Relaxed structures: Na4SnS4

Films of Na4SnS4 with (001) faces were cut to different thicknesses. Each has the bulk's composition, and bare surfaces. Indices refer to the conventional cell of the ordered crystal (P-421c). The in-plane lattice was held at the bulk's, and all atoms relaxed.

Na4SnS4 (P-421c), relaxed in PBE (VASP):
{"group": "P-42_1c", "cell": {"a": 7.94, "c": 6.996}, "sites": [["Na", "8e", 0.0966, 0.6982, 0.4708], ["S", "8e", 0.0915, 0.2392, 0.8102], ["Sn", "2a", 0, 0, 0]]}

The (001) surface of Na4SnS4 (P-421c), 3.5 Å film, relaxed in PBE (VASP):
9
Lattice="7.9399 0 0 0 7.9399 0 0 0 15.655" pbc="T T F"
S 1.082 1.934 6.742
S 6.858 6.006 6.742
Na 6.624 3.159 7.22
Na 1.316 4.781 7.22
Sn 0 0 7.828
Na 3.159 1.316 8.435
Na 4.781 6.624 8.435
S 6.006 1.082 8.913
S 1.934 6.858 8.913

The (001) surface of Na4SnS4 (P-421c), 7.0 Å film, relaxed in PBE (VASP):
18
Lattice="7.9399 0 0 0 7.9399 0 0 0 19.1529" pbc="T T F"
S 0.823 1.96 6.532
S 7.117 5.98 6.532
Sn 0 0 7.657
Na 6.568 3.317 7.659
Na 1.372 4.623 7.659
Na 3.081 1.5 8.155
Na 4.859 6.44 8.155
S 6.017 0.852 8.994
S 1.923 7.088 8.994
S 2.047 3.118 10.159
S 5.893 4.822 10.159
Na 7.051 2.47 10.998
Na 0.889 5.47 10.998
Na 2.598 0.653 11.494
Sn 3.97 3.97 11.496
Na 5.342 7.287 11.494
S 4.793 2.01 12.621
S 3.147 5.93 12.621

The (001) surface of Na4SnS4 (P-421c), 10.5 Å film, relaxed in PBE (VASP):
27
Lattice="7.9399 0 0 0 7.9399 0 0 0 22.6507" pbc="T T F"
S 0.818 1.94 6.549
S 7.121 6 6.549
Na 6.568 3.271 7.643
Na 1.372 4.669 7.643
Sn 0 0 7.71
Na 3.09 1.487 8.149
Na 4.85 6.453 8.149
S 6.029 0.834 9.069
S 1.911 7.106 9.069
S 2.063 3.229 10.019
S 5.877 4.711 10.019
Na 7.217 2.398 11.122
Na 0.723 5.542 11.122
Sn 3.97 3.97 11.325
Na 2.398 0.723 11.529
Na 5.542 7.217 11.529
S 4.711 2.063 12.632
S 3.229 5.877 12.632
S 0.834 1.911 13.582
S 7.106 6.029 13.582
Na 6.453 3.09 14.502
Na 1.487 4.85 14.502
Sn 0 0 14.941
Na 3.271 1.372 15.008
Na 4.669 6.568 15.008
S 6 0.818 16.102
S 1.94 7.121 16.102

The (001) surface of Na4SnS4 (P-421c), 14.0 Å film, relaxed in PBE (VASP):
36
Lattice="7.9399 0 0 0 7.9399 0 0 0 26.1486" pbc="T T F"
S 0.816 1.944 6.552
S 7.124 5.996 6.552
Na 6.564 3.275 7.644
Na 1.376 4.665 7.644
Sn 0 0 7.708
Na 3.095 1.493 8.143
Na 4.845 6.447 8.143
S 6.017 0.832 9.053
S 1.923 7.108 9.053
S 2.079 3.229 10.027
S 5.86 4.711 10.027
Na 7.161 2.401 11.108
Na 0.779 5.539 11.108
Sn 3.97 3.97 11.358
Na 2.401 0.722 11.515
Na 5.539 7.218 11.515
S 4.702 2.069 12.68
S 3.238 5.871 12.68
S 0.732 1.901 13.469
S 7.208 6.039 13.469
Na 6.371 3.248 14.633
Na 1.569 4.691 14.633
Sn 0 0 14.79
Na 3.191 1.569 15.04
Na 4.749 6.371 15.04
S 6.049 0.741 16.122
S 1.89 7.199 16.122
S 2.047 3.138 17.096
S 5.893 4.802 17.096
Na 7.065 2.477 18.005
Na 0.875 5.463 18.005
Sn 3.97 3.97 18.441
Na 2.594 0.695 18.505
Na 5.346 7.245 18.505
S 4.786 2.026 19.596
S 3.154 5.914 19.596
